Relaxed structures: ScY2AlO6

Films of ScY2AlO6 with (11-20) faces were cut to different thicknesses. Each has the bulk's composition, and bare surfaces. The in-plane lattice was held at the bulk's, and all atoms relaxed.

ScY2AlO6 (P-6m2), relaxed in r2SCAN+D3(BJ):
{"group": "P-6m2", "cell": {"a": 3.515, "c": 11.732}, "sites": [["Al", "1a", 0, 0, 0], ["O", "1e", "2/3", "1/3", 0], ["O", "1f", "2/3", "1/3", 0.5], ["O", "2g", 0, 0, 0.1516], ["O", "2h", "1/3", "2/3", 0.3244], ["Sc", "1d", "1/3", "2/3", 0.5], ["Y", "2i", "2/3", "1/3", 0.2364]]}

The (11-20) surface of ScY2AlO6 (P-6m2), 3.5 Å film, relaxed in r2SCAN:
20
Lattice="11.765 0 0 0 6.1047 0 0 0 14.771" pbc="T T F"
O 1.725 1.269 6.242
O 10.04 1.269 6.242
O 3.791 4.852 6.407
O 7.974 4.852 6.407
Sc 5.883 4.701 6.532
Al 0 1.436 6.668
O 5.883 2.785 6.681
O 0 3.197 6.888
Y 2.708 3.082 7.014
Y 9.057 3.082 7.014
Y 2.708 0.03 7.757
Y 9.057 0.03 7.757
O 0 0.145 7.883
Al 0 4.488 8.103
O 5.883 5.838 8.09
Sc 5.883 1.648 8.239
O 3.791 1.799 8.364
O 7.974 1.799 8.364
O 1.725 4.321 8.529
O 10.04 4.321 8.529

The (11-20) surface of ScY2AlO6 (P-6m2), 3.5 Å film, relaxed in PBE:
20
Lattice="11.8646 0 0 0 6.1349 0 0 0 14.771" pbc="T T F"
O 1.744 1.299 6.224
O 10.121 1.299 6.224
O 3.821 4.853 6.399
O 8.043 4.853 6.399
Sc 5.932 4.697 6.529
Al 0 1.463 6.656
O 5.932 2.782 6.69
O 0 3.231 6.893
Y 2.728 3.099 7.048
Y 9.137 3.099 7.048
Y 2.728 0.032 7.723
Y 9.137 0.032 7.723
O 0 0.164 7.878
Al 0 4.53 8.115
O 5.932 5.849 8.081
Sc 5.932 1.63 8.242
O 3.821 1.785 8.372
O 8.043 1.785 8.372
O 1.744 4.367 8.547
O 10.121 4.367 8.547

The (11-20) surface of ScY2AlO6 (P-6m2), 3.5 Å film, relaxed in r2SCAN+D3(BJ):
20
Lattice="11.7317 0 0 0 6.0887 0 0 0 14.771" pbc="T T F"
O 1.723 1.254 6.244
O 10.009 1.254 6.244
O 3.78 4.849 6.404
O 7.952 4.849 6.404
Sc 5.866 4.696 6.532
Al 0 1.426 6.67
O 5.866 2.778 6.673
O 0 3.19 6.874
Y 2.703 3.073 6.999
Y 9.029 3.073 6.999
Y 2.703 0.029 7.772
Y 9.029 0.029 7.772
O 0 0.146 7.897
Al 0 4.471 8.101
O 5.866 5.823 8.098
Sc 5.866 1.651 8.239
O 3.78 1.805 8.367
O 7.952 1.805 8.367
O 1.723 4.298 8.527
O 10.009 4.298 8.527

The (11-20) surface of ScY2AlO6 (P-6m2), 5.3 Å film, relaxed in r2SCAN:
30
Lattice="11.765 0 0 0 6.1047 0 0 0 16.542" pbc="T T F"
O 1.713 1.091 6.458
O 10.052 1.091 6.458
O 3.856 4.947 6.479
O 7.909 4.947 6.479
O 5.883 2.886 6.576
Y 2.674 3.095 6.598
Y 9.091 3.095 6.598
Sc 5.883 4.805 6.556
Al 0 1.282 6.817
O 0 3.116 6.788
Y 2.896 0.014 8.271
Y 8.869 0.014 8.271
O 0 0.089 8.271
Sc 5.883 1.914 8.271
O 3.712 2.112 8.271
O 8.053 2.112 8.271
Al 0 4.184 8.271
O 1.827 4.18 8.271
O 9.938 4.18 8.271
O 5.883 5.953 8.271
Al 0 1.282 9.725
O 0 3.116 9.754
Y 2.674 3.095 9.944
Y 9.091 3.095 9.944
O 5.883 2.886 9.966
Sc 5.883 4.805 9.986
O 1.713 1.091 10.084
O 10.052 1.091 10.084
O 3.856 4.947 10.063
O 7.909 4.947 10.063

The (11-20) surface of ScY2AlO6 (P-6m2), 5.3 Å film, relaxed in PBE:
30
Lattice="11.8646 0 0 0 6.1349 0 0 0 16.542" pbc="T T F"
O 1.731 1.106 6.445
O 10.134 1.106 6.445
O 3.892 4.966 6.468
O 7.972 4.966 6.468
O 5.932 2.894 6.577
Y 2.7 3.111 6.597
Y 9.165 3.111 6.597
Sc 5.932 4.817 6.552
Al 0 1.3 6.805
O 0 3.149 6.766
Y 2.922 0.012 8.271
Y 8.943 0.012 8.271
O 0 0.087 8.271
Sc 5.932 1.914 8.271
O 3.74 2.116 8.271
O 8.124 2.116 8.271
Al 0 4.208 8.271
O 1.849 4.201 8.271
O 10.016 4.201 8.271
O 5.932 5.974 8.271
Al 0 1.3 9.737
O 0 3.149 9.776
Y 2.7 3.111 9.945
Y 9.165 3.111 9.945
O 5.932 2.894 9.965
Sc 5.932 4.817 9.99
O 1.731 1.106 10.097
O 10.134 1.106 10.097
O 3.892 4.966 10.074
O 7.972 4.966 10.074

The (11-20) surface of ScY2AlO6 (P-6m2), 5.3 Å film, relaxed in r2SCAN+D3(BJ):
30
Lattice="11.7317 0 0 0 6.0887 0 0 0 16.542" pbc="T T F"
O 1.711 1.083 6.456
O 10.021 1.083 6.456
O 3.843 4.94 6.475
O 7.889 4.94 6.475
O 5.866 2.876 6.571
Y 2.667 3.087 6.595
Y 9.065 3.087 6.595
Sc 5.866 4.796 6.553
Al 0 1.275 6.815
O 0 3.108 6.785
Y 2.891 0.014 8.271
Y 8.841 0.014 8.271
O 0 0.088 8.271
Sc 5.866 1.91 8.271
O 3.704 2.109 8.271
O 8.028 2.109 8.271
Al 0 4.174 8.271
O 1.824 4.167 8.271
O 9.908 4.167 8.271
O 5.866 5.936 8.271
Al 0 1.275 9.726
O 0 3.108 9.756
Y 2.667 3.087 9.947
Y 9.065 3.087 9.947
O 5.866 2.876 9.971
Sc 5.866 4.796 9.989
O 1.711 1.083 10.086
O 10.021 1.083 10.086
O 3.843 4.94 10.067
O 7.889 4.94 10.067

The (11-20) surface of ScY2AlO6 (P-6m2), 7.1 Å film, relaxed in r2SCAN:
40
Lattice="11.765 0 0 0 6.1047 0 0 0 18.313" pbc="T T F"
O 3.844 4.914 6.443
O 7.921 4.914 6.443
O 1.692 1.065 6.454
O 10.073 1.065 6.454
O 5.883 2.898 6.536
Sc 5.883 4.8 6.524
Y 2.61 3.098 6.712
Y 9.155 3.098 6.712
Al 0 1.238 6.909
O 0 3.053 6.943
Y 2.907 0.024 8.086
Y 8.858 0.024 8.086
Sc 5.883 1.947 8.221
O 3.788 2.1 8.24
O 7.977 2.1 8.24
O 5.883 5.986 8.24
O 0 0.076 8.345
Al 0 4.153 8.384
O 1.826 4.193 8.386
O 9.939 4.193 8.386
Al 0 1.101 9.929
O 1.826 1.141 9.927
O 9.939 1.141 9.927
O 0 3.129 9.968
O 5.883 2.934 10.072
Sc 5.883 5 10.092
O 3.788 5.153 10.073
O 7.977 5.153 10.073
Y 2.907 3.077 10.227
Y 8.858 3.077 10.227
O 0 0.001 11.37
Al 0 4.291 11.404
Y 2.61 0.046 11.601
Y 9.155 0.046 11.601
Sc 5.883 1.747 11.789
O 5.883 5.95 11.777
O 3.844 1.861 11.87
O 7.921 1.861 11.87
O 1.692 4.117 11.859
O 10.073 4.117 11.859

The (11-20) surface of ScY2AlO6 (P-6m2), 7.1 Å film, relaxed in PBE:
40
Lattice="11.8646 0 0 0 6.1349 0 0 0 18.313" pbc="T T F"
O 1.712 1.078 6.438
O 10.153 1.078 6.438
O 3.88 4.937 6.428
O 7.985 4.937 6.428
O 5.932 2.911 6.535
Sc 5.932 4.817 6.518
Y 2.643 3.113 6.709
Y 9.222 3.113 6.709
Al 0 1.257 6.889
O 0 3.084 6.909
Y 2.928 0.023 8.069
Y 8.936 0.023 8.069
Sc 5.932 1.948 8.219
O 3.82 2.102 8.235
O 8.045 2.102 8.235
O 5.932 6.009 8.239
O 0 0.08 8.34
Al 0 4.174 8.372
O 1.845 4.214 8.376
O 10.019 4.214 8.376
Al 0 1.106 9.941
O 1.845 1.147 9.937
O 10.019 1.147 9.937
O 0 3.147 9.973
O 5.932 2.942 10.074
Sc 5.932 5.016 10.094
O 3.82 5.169 10.078
O 8.045 5.169 10.078
Y 2.928 3.091 10.244
Y 8.936 3.091 10.244
O 0 0.017 11.404
Al 0 4.324 11.424
Y 2.643 0.046 11.604
Y 9.222 0.046 11.604
Sc 5.932 1.749 11.794
O 5.932 5.979 11.778
O 3.88 1.869 11.885
O 7.985 1.869 11.885
O 1.712 4.145 11.874
O 10.153 4.145 11.874

The (11-20) surface of ScY2AlO6 (P-6m2), 7.1 Å film, relaxed in r2SCAN+D3(BJ):
40
Lattice="11.7317 0 0 0 6.0887 0 0 0 18.313" pbc="T T F"
O 3.831 4.904 6.439
O 7.901 4.904 6.439
O 1.689 1.058 6.453
O 10.042 1.058 6.453
O 5.866 2.885 6.53
Sc 5.866 4.788 6.521
Y 2.601 3.09 6.709
Y 9.131 3.09 6.709
Al 0 1.233 6.909
O 0 3.048 6.941
Y 2.903 0.024 8.09
Y 8.829 0.024 8.09
Sc 5.866 1.943 8.219
O 3.778 2.099 8.241
O 7.954 2.099 8.241
O 5.866 5.969 8.24
O 0 0.075 8.347
Al 0 4.146 8.385
O 1.823 4.181 8.388
O 9.909 4.181 8.388
Al 0 1.101 9.928
O 1.823 1.136 9.925
O 9.909 1.136 9.925
O 0 3.119 9.966
O 5.866 2.925 10.073
Sc 5.866 4.987 10.094
O 3.778 5.143 10.072
O 7.954 5.143 10.072
Y 2.903 3.069 10.223
Y 8.829 3.069 10.223
O 0 0.004 11.372
Al 0 4.277 11.404
Y 2.601 0.046 11.604
Y 9.131 0.046 11.604
Sc 5.866 1.743 11.792
O 5.866 5.93 11.783
O 3.831 1.86 11.874
O 7.901 1.86 11.874
O 1.689 4.102 11.86
O 10.042 4.102 11.86
